Relaxed structures: Pb6STe5

In Pb6STe5, one Pb atom in 12 (next to 1 S and 5 Te) was replaced by Na, Ga or Sb. All runs used one cell of 24 atoms, in which the atoms and the lattice relaxed.

Na substituting for Pb (next to 1 S and 5 Te) in Pb6STe5 (P-1), 1 in 12, relaxed in r2SCAN:
24
Lattice="2.6278 -4.5318 -7.4315 -2.6498 -4.5235 7.4186 -9.1642 2.2307 -7.3985" pbc="T T T"
Te -4.014 -2.307 -11.227
Pb -2.675 -4.498 -9.318
Pb -6.701 -2.298 -9.127
S -9.098 -2.345 -7.458
Te -5.213 -4.606 -7.428
Pb -7.969 -4.417 -5.689
Pb -7.969 0.067 -5.739
Pb 0.183 -4.541 -5.641
Pb -3.931 -6.797 -5.477
Pb -4.013 -2.284 -5.525
Te -6.654 -2.295 -3.773
Te -10.458 -4.566 -3.703
Te -2.512 -4.594 -3.67
Te -10.428 -0.085 -3.704
Pb -5.264 -4.513 -1.94
Pb -1.2 -6.729 -1.719
Pb -1.171 -2.194 -1.65
Na -9.436 -2.308 -1.646
Te -3.935 -6.815 -0.054
Te -7.86 -4.561 -0.02
Te -3.946 -2.294 -0.048
S -0.064 -0.118 0.029
Pb -2.602 -4.519 1.847
Te -5.118 -4.571 3.763

Na substituting for Pb (next to 1 S and 5 Te) in Pb6STe5 (P-1), 1 in 12, relaxed in PBEsol:
24
Lattice="2.5708 -4.4395 -7.3185 -2.5973 -4.4564 7.3193 -9.0392 2.1977 -7.3197" pbc="T T T"
Te -4.017 -2.227 -11.06
Pb -6.566 -2.249 -9.048
Te -5.141 -4.503 -7.321
S 2.514 -4.439 -7.273
S -9.034 -2.249 -7.329
Pb -7.879 -4.459 -5.688
Pb -7.869 -0.011 -5.693
Pb 0.15 -4.433 -5.547
Pb -3.862 -6.694 -5.401
Pb -3.964 -2.26 -5.43
Te -6.619 -2.222 -3.726
Te -10.291 -0.06 -3.65
Te -10.308 -4.453 -3.646
Te -2.471 -4.458 -3.584
Pb -5.201 -4.44 -1.926
Pb -5.19 -0.011 -1.937
Pb -1.191 -6.702 -1.67
Pb -1.151 -2.227 -1.652
Na -9.29 -2.257 -1.628
Te -3.92 -6.67 -0.033
Te -7.736 -4.452 0.005
Te -3.905 -2.221 -0.032
Pb -2.465 -4.454 1.729
Te -5.02 -4.485 3.715

Ga substituting for Pb (next to 1 S and 5 Te) in Pb6STe5 (P-1), 1 in 12, relaxed in r2SCAN:
24
Lattice="2.695 -4.4617 -7.4387 -2.7241 -4.5639 7.4903 -9.1386 2.2689 -7.3579" pbc="T T T"
Te -4.005 -2.239 -11.113
Pb -6.473 -2.213 -9.196
Te -5.355 -4.702 -7.421
Te -1.312 -2.31 -7.373
S 2.486 -4.52 -7.226
Pb -8.018 -4.52 -5.73
Pb -7.966 0.122 -5.71
Pb -3.927 -2.177 -5.639
Pb -3.845 -6.71 -5.457
Pb 0.275 -4.446 -5.541
Te -6.701 -2.329 -3.701
Te -2.585 -0.082 -3.625
Te -2.572 -4.488 -3.504
Te -10.49 -0.16 -3.488
Te -10.464 -4.366 -3.383
Ga -8.94 -2.181 -2.052
Pb -5.226 -0.034 -1.928
Pb -5.224 -4.478 -1.829
Pb -1.221 -6.674 -1.678
Pb -1.175 -2.138 -1.671
S -0.135 -4.625 0.091
Te -7.987 -4.452 0.111
Te -3.99 -2.244 0.144
Pb -2.441 -4.55 1.754

Ga substituting for Pb (next to 1 S and 5 Te) in Pb6STe5 (P-1), 1 in 12, relaxed in PBEsol:
24
Lattice="2.6248 -4.4204 -7.3202 -2.6364 -4.4336 7.3243 -9.0449 2.205 -7.2672" pbc="T T T"
Te -4.02 -2.19 -10.972
Pb -6.53 -2.217 -9.012
Te -5.235 -4.587 -7.352
Te -1.316 -2.257 -7.282
S 2.452 -4.41 -7.197
Pb -7.914 -4.479 -5.684
Pb -7.904 0.043 -5.652
Pb 0.241 -4.406 -5.454
Pb -3.903 -2.249 -5.533
Pb -3.839 -6.633 -5.355
Te -6.62 -2.226 -3.708
Te -2.488 -0.063 -3.607
Te -2.524 -4.385 -3.524
Te -10.315 -4.283 -3.46
Te -10.32 -0.159 -3.466
Ga -8.816 -2.234 -1.955
Pb -5.173 -0.016 -1.934
Pb -5.173 -4.404 -1.843
Pb -1.191 -6.684 -1.669
Pb -1.153 -2.192 -1.618
S -0.057 -4.439 0.017
Te -7.87 -4.298 0.002
Te -3.932 -2.155 0.075
Pb -2.441 -4.432 1.702

Sb substituting for Pb (next to 1 S and 5 Te) in Pb6STe5 (P-1), 1 in 12, relaxed in r2SCAN:
24
Lattice="2.6718 -4.5553 -7.4249 -2.6505 -4.5675 7.4397 -9.2277 2.314 -7.4038" pbc="T T T"
Pb -6.791 -2.252 -9.112
Te -5.238 -4.595 -7.442
S -9.11 -2.246 -7.409
Pb -7.998 -4.468 -5.71
Pb -8.028 -0.088 -5.687
Pb -4.002 -6.831 -5.47
Pb -0.02 -4.59 -5.507
Pb -3.995 -2.255 -5.519
Te -6.649 -6.807 -3.763
Te -6.656 -2.257 -3.78
Te -10.507 0.01 -3.659
Te -2.444 -4.535 -3.625
Te -10.46 -4.428 -3.611
Pb -5.363 -4.6 -1.854
Pb -5.345 0.03 -1.928
Pb -1.208 -6.827 -1.709
Sb -9.502 -2.275 -1.675
Pb -1.227 -2.275 -1.705
S -11.531 -2.234 -0.2
Te -3.92 -6.837 -0.006
Te -7.879 -4.523 0.046
Te -3.915 -2.226 -0.003
Pb -2.64 -4.549 1.811
Te -5.129 -4.567 3.783

Sb substituting for Pb (next to 1 S and 5 Te) in Pb6STe5 (P-1), 1 in 12, relaxed in PBEsol:
24
Lattice="2.5976 -4.4763 -7.2958 -2.6107 -4.5217 7.3187 -9.0292 2.2548 -7.2842" pbc="T T T"
Te -3.996 -2.216 -11.005
Pb -6.582 -2.244 -8.989
Te -5.159 -4.562 -7.309
Te -1.313 -2.259 -7.288
Pb -7.865 -4.467 -5.646
Pb -7.881 -0.02 -5.635
Pb 0.037 -4.494 -5.463
Pb -3.912 -2.23 -5.378
Pb -3.864 -6.755 -5.336
Te -6.635 -2.256 -3.669
Te -2.422 -4.473 -3.572
Te -10.285 -4.427 -3.553
Te -10.31 -0.068 -3.566
Pb -5.234 -4.512 -1.865
Pb -5.185 0.005 -1.937
Sb -9.227 -2.258 -1.662
Pb -1.198 -6.739 -1.632
Pb -1.153 -2.25 -1.626
S -11.371 -2.266 -0.146
Te -7.764 -4.455 0.026
S -0.006 -4.497 0.008
Te -3.885 -2.222 0.003
Pb -2.489 -4.505 1.714
Te -5.048 -4.539 3.72
